Hexagonal IrCo11 from first principles

The starting structure is that of Co (P6_3/mmc), with 1/12 of the Co replaced by Ir in one ordered arrangement.

The geometry is from PBEsol (our DFT code, 420 eV cutoff) under symmetry constraints. Single-point runs followed with r2SCAN (VASP) and TM (VASP). Values from the machine-learned potential MACE-MPA-0 follow a separate relaxation.

Computing times, on virtual CPUs of a shared AMD EPYC server
Method | k-points | One run
PBEsol (our DFT code) | 15×15×2 | 2.4 min on 2 CPUs
r2SCAN (VASP) | 15×15×2 | not given
TM (VASP) | 15×15×2 | not given
HSE06 (our DFT code) | 14×14×2 | 4.7 min on 16 CPUs
MACE-MPA-0 | n/a | under 1 s on 1 CPU
PBEsol+DMFT (w2dynamics) | 18×18×2 | not given
One run is the wall time to compute the 12-atom cell from scratch, at fixed geometry with those k-points, plus any analysis of its bands, orbitals and charges, which differs between methods. DMFT's k-points and times are for primitive cells, which can have fewer atoms, and one run covers its bands and all the iterations of its loop.

TM is Tao and Mo's meta-GGA, which comes from an expansion of the density matrix. The density of states is a broadened average over interpolated bands, and can be 20% or more from the value at the Fermi level itself. The spins were started parallel, and another order may lie lower. A review of the runs doubts the density of states and formation energy from HSE06 (our DFT code), as the run may have ended in a false, metastable or unconverged electronic or spin state.

Property | Method and value
Formation energy (eV/atom) | PBEsol gives 0.047, MACE-MPA-0 gives 0.039
Bulk modulus (GPa) | PBEsol gives 247, MACE-MPA-0 gives 209
Density of states within 0.4 eV of E_F (states/eV per atom) | PBEsol gives 1.04, r2SCAN gives 0.84, TM gives 0.95
Shear modulus (GPa) | PBEsol gives 124, MACE-MPA-0 gives 98

The hybrid HSE06 in our DFT code disagrees on the density of states within 0.4 eV of E_F, giving 0.34 states/eV per atom.

At 0 K, PBEsol finds no imaginary vibration at the zone centre. In PBEsol it is unstable against its elements.

The crystal is hexagonal, P-6m2 (No. 187), with a = 2.509 Å, c = 23.885 Å. Its sites are Co 2h (1/3, 2/3, 0.0821), 1e (2/3, 1/3, 0), 2i (2/3, 1/3, 0.1643), 2h (1/3, 2/3, 0.2462), 2i (2/3, 1/3, 0.3287), 2h (1/3, 2/3, 0.4099); Ir 1f (2/3, 1/3, 1/2).